Relaxed structures: HfS2

Sheets with different numbers of (0001) layers were taken from layered HfS2, stacked as in the bulk. Each sheet stands free in vacuum, and its atoms and in-plane lattice relaxed.

HfS2 (R-3m), relaxed in HSE06+D3 (VASP):
{"group": "R-3m", "cell": {"a": 3.617, "c": 36.501}, "sites": [["Hf", "6c", 0, 0, 0.0825], ["S", "6c", 0, 0, 0.2116], ["S", "6c", 0, 0, 0.3766]]}

HfS2 (R-3m), relaxed in rVV10 (our DFT code):
{"group": "R-3m", "cell": {"a": 3.67, "c": 35.45}, "sites": [["Hf", "6c", 0, 0, 0.0825], ["S", "6c", 0, 0, 0.2099], ["S", "6c", 0, 0, 0.3748]]}

HfS2 (R-3m), relaxed in r2SCAN+D3(BJ) (our DFT code):
{"group": "R-3m", "cell": {"a": 3.631, "c": 35.627}, "sites": [["Hf", "6c", 0, 0, 0.0825], ["S", "6c", 0, 0, 0.2106], ["S", "6c", 0, 0, 0.3756]]}

A sheet of HfS2 (R-3m), 3 layers, relaxed in HSE06+D3 (VASP):
9
Lattice="3.6181 0 0 -1.809 3.1334 0 0 0 27.7262" pbc="T T F"
S 1.809 1.044 6.3
Hf 0 0 7.735
S 0 2.089 9.168
S 0 0 12.488
Hf 0 2.089 13.92
S 1.809 1.044 15.353
S 0 0 18.561
Hf 0 2.089 19.995
S 1.809 1.044 21.43

A sheet of HfS2 (R-3m), 3 layers, relaxed in rVV10 (our DFT code):
9
Lattice="3.6702 0 0 -1.8351 3.1785 0 0 0 27.7262" pbc="T T F"
S 1.835 1.059 6.497
Hf 0 0 7.95
S 0 2.119 9.403
S 0 0 12.471
Hf 0 2.119 13.924
S 1.835 1.059 15.378
S 0 0 18.322
Hf 0 2.119 19.776
S 1.835 1.059 21.23

A sheet of HfS2 (R-3m), 3 layers, relaxed in r2SCAN+D3(BJ) (our DFT code):
9
Lattice="3.633 0 0 -1.8165 3.1462 0 0 0 27.7262" pbc="T T F"
S 1.816 1.049 6.479
Hf 0 0 7.915
S 0 2.097 9.35
S 0 0 12.489
Hf 0 2.097 13.923
S 1.816 1.049 15.358
S 0 0 18.376
Hf 0 2.097 19.811
S 1.816 1.049 21.248

A sheet of HfS2 (R-3m), 3 layers, relaxed in r2SCAN+rVV10 (VASP):
9
Lattice="3.6254 0 0 -1.8127 3.1397 0 0 0 27.7262" pbc="T T F"
S 1.813 1.047 6.466
Hf 0 0 7.901
S 0 2.093 9.336
S 0 0 12.491
Hf 0 2.093 13.926
S 1.813 1.047 15.361
S 0 0 18.388
Hf 0 2.093 19.823
S 1.813 1.047 21.258

A sheet of HfS2 (R-3m), 4 layers, relaxed in HSE06+D3 (VASP):
12
Lattice="3.6181 0 0 -1.8091 3.1334 0 0 0 33.6971" pbc="T T F"
S 1.809 1.044 6.197
Hf 0 0 7.632
S 0 2.089 9.065
S 0 0 12.389
Hf 0 2.089 13.822
S 1.809 1.044 15.254
S 0 0 18.443
Hf 0 2.089 19.875
S 1.809 1.044 21.308
S 0 2.089 24.632
Hf 1.809 1.044 26.065
S 0 0 27.5

A sheet of HfS2 (R-3m), 4 layers, relaxed in rVV10 (our DFT code):
12
Lattice="3.6701 0 0 -1.8351 3.1784 0 0 0 33.6971" pbc="T T F"
S 1.835 1.059 6.488
Hf 0 0 7.941
S 0 2.119 9.394
S 0 0 12.47
Hf 0 2.119 13.923
S 1.835 1.059 15.376
S 0 0 18.321
Hf 0 2.119 19.774
S 1.835 1.059 21.227
S 0 2.119 24.303
Hf 1.835 1.059 25.756
S 0 0 27.209

A sheet of HfS2 (R-3m), 4 layers, relaxed in r2SCAN+D3(BJ) (our DFT code):
12
Lattice="3.633 0 0 -1.8165 3.1463 0 0 0 33.6971" pbc="T T F"
S 1.816 1.049 6.474
Hf 0 0 7.91
S 0 2.098 9.345
S 0 0 12.48
Hf 0 2.098 13.913
S 1.816 1.049 15.347
S 0 0 18.35
Hf 0 2.098 19.784
S 1.816 1.049 21.218
S 0 2.098 24.353
Hf 1.816 1.049 25.787
S 0 0 27.224

A sheet of HfS2 (R-3m), 4 layers, relaxed in r2SCAN+rVV10 (VASP):
12
Lattice="3.6254 0 0 -1.8127 3.1397 0 0 0 33.6971" pbc="T T F"
S 1.813 1.047 6.444
Hf 0 0 7.879
S 0 2.093 9.314
S 0 0 12.47
Hf 0 2.093 13.904
S 1.813 1.047 15.339
S 0 0 18.358
Hf 0 2.093 19.793
S 1.813 1.047 21.227
S 0 2.093 24.383
Hf 1.813 1.047 25.818
S 0 0 27.253
